Hexagonal Hf4B2GeZn from first principles

Hf4B2GeZn was modelled from Hf4C2GeSn (P-6m2) by replacing Sn by Zn, then replacing C by B.

We optimised the atoms and lattice with plane-wave r2SCAN in our DFT code, keeping the symmetry. For comparison we relaxed it with the hybrid HSE06 (our DFT code), PBEsol (VASP) and PBEsol+SOC (our DFT code).

Computing times, on virtual CPUs of a shared AMD EPYC server
Method | k-points | One run
r2SCAN (our DFT code) | 14×14×3 | 1.8 min on 1 CPU
r2SCAN (VASP) | 14×14×3 | not given
PBEsol (VASP) | 14×14×3 | not given
PBEsol+SOC (our DFT code) | 14×14×3 | 2.3 min on 2 CPUs
r2SCAN+SOC (our DFT code) | 14×14×3 | 2.6 min on 2 CPUs
mBEEF (VASP) | 14×14×3 | not given
HISS (our DFT code) | 11×11×3 | 83 s on 8 CPUs
HSE06 (our DFT code) | 11×11×3 | 92 s on 8 CPUs
One run is the wall time to compute the 8-atom cell from scratch, at fixed geometry with those k-points, plus any analysis of its bands, orbitals and charges, which differs between methods.

HSE06 tends to make a metal's bands too wide and its moments too large, so a GGA is often nearer to measurement. The density of states is a broadened average over interpolated bands, and can be 20% or more from the value at the Fermi level itself.

The crystal is hexagonal (P-6m2). Its primitive cell in extended XYZ format, in Å:
8
Lattice="0 -2.9527 1.7047 0 2.9527 1.7047 -13.6097 0 0" pbc="T T T"
B -3.429 -0.984 1.705
B -10.181 -0.984 1.705
Ge -6.805 0.984 1.705
Zn 0 0 0
Hf -4.732 0 0
Hf -8.878 0 0
Hf -2.148 0.984 1.705
Hf -11.462 0.984 1.705

Property | r2SCAN | HSE06 | PBEsol | PBEsol+SOC
Formation energy (eV/atom) | −0.459 | −0.456 | −0.432 | −0.434
Volume per atom (Å³) | 17.13 | 17.53 | 16.72 | 16.67
Bulk modulus (GPa) | n/a | 107 | n/a | n/a
Density of states at E_F (states/eV per atom) | 0.54 | 0.41 | 0.60 | 0.59
Highest phonon at Γ (cm⁻¹) | n/a | 595 | n/a | n/a

It has no band gap in r2SCAN. It has none in HISS or HSE06 either.

At 0 K, HSE06 finds no imaginary vibration at the zone centre, though the machine-learned potential PET-MAD-S 1.6 finds a vibration that is very soft or unstable.